Relaxed structures: V2Ni

Biaxial strain was applied to V2Ni in the (010) plane. Positive strain is tensile. Indices refer to the conventional cell of the ordered crystal (Fmmm). On the tetragonal axes of the simpler crystal in which V and Ni aren't told apart, (010) is of the type {110}. The atoms and the rest of the lattice relaxed, so that the only stress is the imposed one.

V2Ni (Fmmm), relaxed in PBEsol (our DFT code):
{"group": "Fmmm", "cell": {"a": 3.204, "b": 3.826, "c": 11.68}, "sites": [["Ni", "4a", 0, 0, 0], ["V", "8i", 0, 0, 0.3383]]}

V2Ni (Fmmm), relaxed in optB86b-vdW (VASP):
{"group": "Fmmm", "cell": {"a": 3.222, "b": 3.851, "c": 11.749}, "sites": [["Ni", "4a", 0, 0, 0], ["V", "8i", 0, 0, 0.338]]}

V2Ni (Fmmm), relaxed in r2SCAN-L (VASP):
{"group": "Fmmm", "cell": {"a": 3.251, "b": 3.867, "c": 11.745}, "sites": [["Ni", "4a", 0, 0, 0], ["V", "8i", 0, 0, 0.3381]]}

V2Ni (Fmmm), relaxed in HSE06 (our DFT code):
{"group": "Fmmm", "cell": {"a": 3.218, "b": 3.814, "c": 11.716}, "sites": [["Ni", "4a", 0, 0, 0], ["V", "8i", 0, 0, 0.3375]]}

V2Ni (Fmmm), relaxed in LDA (CP2K):
{"group": "Fmmm", "cell": {"a": 3.134, "b": 3.803, "c": 11.621}, "sites": [["Ni", "4a", 0, 0, 0], ["V", "8i", 0, 0, 0.3385]]}

V2Ni (Fmmm), -1% biaxial strain in the (010) plane, relaxed in r2SCAN (our DFT code):
{"group": "Fmmm", "cell": {"a": 3.205, "b": 3.884, "c": 11.59}, "sites": [["Ni", "4a", 0, 0, 0], ["V", "8i", 0, 0, 0.3382]]}

V2Ni (Fmmm), -1% biaxial strain in the (010) plane, relaxed in PBEsol (our DFT code):
{"group": "Fmmm", "cell": {"a": 3.171, "b": 3.868, "c": 11.563}, "sites": [["Ni", "4a", 0, 0, 0], ["V", "8i", 0, 0, 0.338]]}

V2Ni (Fmmm), -1% biaxial strain in the (010) plane, relaxed in r2SCAN-L (VASP):
{"group": "Fmmm", "cell": {"a": 3.218, "b": 3.911, "c": 11.628}, "sites": [["Ni", "4a", 0, 0, 0], ["V", "8i", 0, 0, 0.3378]]}

V2Ni (Fmmm), -1% biaxial strain in the (010) plane, relaxed in HSE06 (our DFT code):
{"group": "Fmmm", "cell": {"a": 3.186, "b": 3.856, "c": 11.602}, "sites": [["Ni", "4a", 0, 0, 0], ["V", "8i", 0, 0, 0.3372]]}

V2Ni (Fmmm), -1% biaxial strain in the (010) plane, relaxed in LDA (CP2K):
{"group": "Fmmm", "cell": {"a": 3.104, "b": 3.845, "c": 11.505}, "sites": [["Ni", "4a", 0, 0, 0], ["V", "8i", 0, 0, 0.3381]]}

V2Ni (Fmmm), +1% biaxial strain in the (010) plane, relaxed in r2SCAN (our DFT code) (doubtful):
{"group": "Fmmm", "cell": {"a": 3.27, "b": 3.794, "c": 11.824}, "sites": [["Ni", "4a", 0, 0, 0], ["V", "8i", 0, 0, 0.3389]]}

V2Ni (Fmmm), +1% biaxial strain in the (010) plane, relaxed in PBEsol (our DFT code):
{"group": "Fmmm", "cell": {"a": 3.235, "b": 3.783, "c": 11.797}, "sites": [["Ni", "4a", 0, 0, 0], ["V", "8i", 0, 0, 0.3386]]}

V2Ni (Fmmm), +1% biaxial strain in the (010) plane, relaxed in r2SCAN-L (VASP):
{"group": "Fmmm", "cell": {"a": 3.283, "b": 3.821, "c": 11.862}, "sites": [["Ni", "4a", 0, 0, 0], ["V", "8i", 0, 0, 0.3384]]}

V2Ni (Fmmm), +1% biaxial strain in the (010) plane, relaxed in HSE06 (our DFT code):
{"group": "Fmmm", "cell": {"a": 3.25, "b": 3.776, "c": 11.836}, "sites": [["Ni", "4a", 0, 0, 0], ["V", "8i", 0, 0, 0.3376]]}

V2Ni (Fmmm), +1% biaxial strain in the (010) plane, relaxed in LDA (CP2K):
{"group": "Fmmm", "cell": {"a": 3.166, "b": 3.761, "c": 11.737}, "sites": [["Ni", "4a", 0, 0, 0], ["V", "8i", 0, 0, 0.3388]]}

V2Ni (Fmmm), +2% biaxial strain in the (010) plane, relaxed in r2SCAN (our DFT code):
{"group": "Fmmm", "cell": {"a": 3.303, "b": 3.747, "c": 11.941}, "sites": [["Ni", "4a", 0, 0, 0], ["V", "8i", 0, 0, 0.3391]]}

V2Ni (Fmmm), +2% biaxial strain in the (010) plane, relaxed in PBEsol (our DFT code):
{"group": "Fmmm", "cell": {"a": 3.268, "b": 3.739, "c": 11.914}, "sites": [["Ni", "4a", 0, 0, 0], ["V", "8i", 0, 0, 0.3389]]}

V2Ni (Fmmm), +2% biaxial strain in the (010) plane, relaxed in optB86b-vdW (VASP):
{"group": "Fmmm", "cell": {"a": 3.286, "b": 3.763, "c": 11.986}, "sites": [["Ni", "4a", 0, 0, 0], ["V", "8i", 0, 0, 0.3385]]}

V2Ni (Fmmm), +2% biaxial strain in the (010) plane, relaxed in r2SCAN-L (VASP):
{"group": "Fmmm", "cell": {"a": 3.316, "b": 3.774, "c": 11.98}, "sites": [["Ni", "4a", 0, 0, 0], ["V", "8i", 0, 0, 0.3387]]}

V2Ni (Fmmm), +2% biaxial strain in the (010) plane, relaxed in HSE06 (our DFT code):
{"group": "Fmmm", "cell": {"a": 3.282, "b": 3.734, "c": 11.953}, "sites": [["Ni", "4a", 0, 0, 0], ["V", "8i", 0, 0, 0.3378]]}

V2Ni (Fmmm), +2% biaxial strain in the (010) plane, relaxed in LDA (CP2K):
{"group": "Fmmm", "cell": {"a": 3.198, "b": 3.718, "c": 11.853}, "sites": [["Ni", "4a", 0, 0, 0], ["V", "8i", 0, 0, 0.3392]]}

V2Ni (Fmmm), +2% biaxial strain in the (010) plane, other dimensions held, relaxed in r2SCAN (our DFT code):
{"group": "Fmmm", "cell": {"a": 3.303, "b": 3.84, "c": 11.941}, "sites": [["Ni", "4a", 0, 0, 0], ["V", "8i", 0, 0, 0.3388]]}

V2Ni (Fmmm), +2% biaxial strain in the (010) plane, other dimensions held, relaxed in PBEsol (our DFT code):
{"group": "Fmmm", "cell": {"a": 3.268, "b": 3.826, "c": 11.914}, "sites": [["Ni", "4a", 0, 0, 0], ["V", "8i", 0, 0, 0.3385]]}

V2Ni (Fmmm), +2% biaxial strain in the (010) plane, other dimensions held, relaxed in r2SCAN-L (VASP):
{"group": "Fmmm", "cell": {"a": 3.316, "b": 3.867, "c": 11.98}, "sites": [["Ni", "4a", 0, 0, 0], ["V", "8i", 0, 0, 0.3383]]}

V2Ni (Fmmm), +2% biaxial strain in the (010) plane, other dimensions held, relaxed in HSE06 (our DFT code):
{"group": "Fmmm", "cell": {"a": 3.282, "b": 3.814, "c": 11.953}, "sites": [["Ni", "4a", 0, 0, 0], ["V", "8i", 0, 0, 0.3374]]}

V2Ni (Fmmm), +2% biaxial strain in the (010) plane, other dimensions held, relaxed in LDA (CP2K):
{"group": "Fmmm", "cell": {"a": 3.198, "b": 3.803, "c": 11.853}, "sites": [["Ni", "4a", 0, 0, 0], ["V", "8i", 0, 0, 0.3388]]}
